Relaxed structures: Ti5SiN8

One point defect at a time was put into Ti5SiN8: Ti vacancy (site 1 of 2); Si-on-Ti antisite (site 1 of 2); H interstitial. The perfect cell has 28 atoms. Its lattice was held, and the atoms relaxed.

A neutral Ti vacancy (site 1 of 2) in Ti5SiN8 (I-4), 28-atom cell, spin-polarized, relaxed in r2SCAN (VASP):
{"group": "P-4", "cell": {"a": 7.008, "c": 6.93}, "sites": [["N", "4h", 0.0046, 0.7072, 0.8859], ["N", "4h", 0.0048, 0.7644, 0.3353], ["N", "4h", 0.2037, 0.4849, 0.5978], ["N", "4h", 0.2781, 0.4893, 0.1542], ["Si", "2g", 0, 0.5, 0.7423], ["Ti", "1c", 0.5, 0.5, 0], ["Ti", "4h", 0.15, 0.2527, 0.1155], ["Ti", "4h", 0.2429, 0.6497, 0.3795]]}

A neutral Ti vacancy (site 1 of 2) in Ti5SiN8 (I-4), 28-atom cell, spin-polarized, relaxed in PBE (VASP):
{"group": "P-4", "cell": {"a": 7.039, "c": 6.973}, "sites": [["N", "4h", 0.015, 0.7633, 0.3299], ["N", "4h", 0.0165, 0.7053, 0.8896], ["N", "4h", 0.2046, 0.4776, 0.6037], ["N", "4h", 0.2791, 0.4854, 0.1547], ["Si", "2g", 0, 0.5, 0.745], ["Ti", "1c", 0.5, 0.5, 0], ["Ti", "4h", 0.1402, 0.2538, 0.1195], ["Ti", "4h", 0.24, 0.6409, 0.3801]]}

A neutral Si-on-Ti antisite (site 1 of 2) in Ti5SiN8 (I-4), 28-atom cell, relaxed in r2SCAN (VASP):
{"group": "P-4", "cell": {"a": 7.008, "c": 6.93}, "sites": [["N", "4h", 0.0162, 0.7961, 0.3552], ["N", "4h", 0.0178, 0.7068, 0.8983], ["N", "4h", 0.2053, 0.4857, 0.606], ["N", "4h", 0.2756, 0.4841, 0.1605], ["Si", "1b", 0, 0, 0.5], ["Si", "2g", 0, 0.5, 0.7526], ["Ti", "1c", 0.5, 0.5, 0], ["Ti", "4h", 0.1376, 0.2488, 0.1268], ["Ti", "4h", 0.2471, 0.6477, 0.3825]]}

A neutral Si-on-Ti antisite (site 1 of 2) in Ti5SiN8 (I-4), 28-atom cell, relaxed in PBE (VASP):
{"group": "P-4", "cell": {"a": 7.039, "c": 6.973}, "sites": [["N", "4h", 0.0187, 0.796, 0.3544], ["N", "4h", 0.0198, 0.7069, 0.8988], ["N", "4h", 0.2054, 0.4837, 0.6052], ["N", "4h", 0.2762, 0.4819, 0.1606], ["Si", "1b", 0, 0, 0.5], ["Si", "2g", 0, 0.5, 0.7524], ["Ti", "1c", 0.5, 0.5, 0], ["Ti", "4h", 0.1359, 0.2489, 0.1266], ["Ti", "4h", 0.2472, 0.6454, 0.3821]]}

A neutral H interstitial in Ti5SiN8 (I-4), 28-atom cell, spin-polarized, relaxed in r2SCAN (VASP):
29
Lattice="0 0 6.9303 -7.0079 0 0 0 -7.0079 0" pbc="T T T"
Si -3.495 -3.565 0.002
N -1.942 -6.984 0.659
N -5.094 -0.121 0.734
Ti -1.031 -5.336 0.835
Ti -6.006 -1.796 0.923
N -2.031 -3.677 0.972
N -4.93 -3.444 1.001
Ti -3.492 -0.076 1.759
N -6.925 -5.626 2.535
N -0.11 -1.529 2.489
Ti -5.147 -4.549 2.556
Ti -1.756 -2.586 2.561
N -3.543 -5.496 2.809
N -3.383 -1.653 2.827
H -0.44 -4.946 3.123
Si -6.996 -0.135 3.516
N -1.486 -3.75 4.084
N -5.424 -3.494 4.112
Ti -2.515 -5.334 4.416
Ti -4.484 -1.84 4.375
N -1.438 -6.97 4.479
N -5.534 -0.185 4.467
Ti -6.969 -3.559 5.231
N -3.38 -2.13 5.932
N -3.608 -5.029 5.974
Ti -1.733 -1.07 6.043
Ti -5.256 -6.096 6.053
N -6.897 -5.149 6.273
N -0.074 -1.986 6.283

A neutral H interstitial in Ti5SiN8 (I-4), 28-atom cell, spin-polarized, relaxed in PBE (VASP):
29
Lattice="0 0 6.9731 -7.0391 0 0 0 -7.0391 0" pbc="T T T"
Si -3.511 -3.583 0.001
N -1.956 -6.986 0.653
N -5.111 -0.143 0.731
Ti -1.01 -5.358 0.841
Ti -6.047 -1.806 0.928
N -2.041 -3.718 0.983
N -4.951 -3.445 1.013
Ti -3.507 -0.073 1.766
N -0.13 -1.536 2.497
N -6.94 -5.65 2.555
Ti -5.171 -4.549 2.576
Ti -1.764 -2.614 2.576
N -3.584 -5.527 2.836
N -3.377 -1.652 2.843
H -0.441 -4.973 3.149
Si -7.028 -0.14 3.539
N -1.489 -3.784 4.105
N -5.453 -3.484 4.131
Ti -2.539 -5.358 4.442
Ti -4.483 -1.846 4.4
N -1.445 -6.988 4.512
N -5.561 -0.21 4.503
Ti -7.001 -3.571 5.261
N -3.646 -5.05 6
N -3.378 -2.141 5.966
Ti -5.278 -6.139 6.089
Ti -1.742 -1.058 6.081
N -6.905 -5.164 6.312
N -0.097 -2.002 6.332
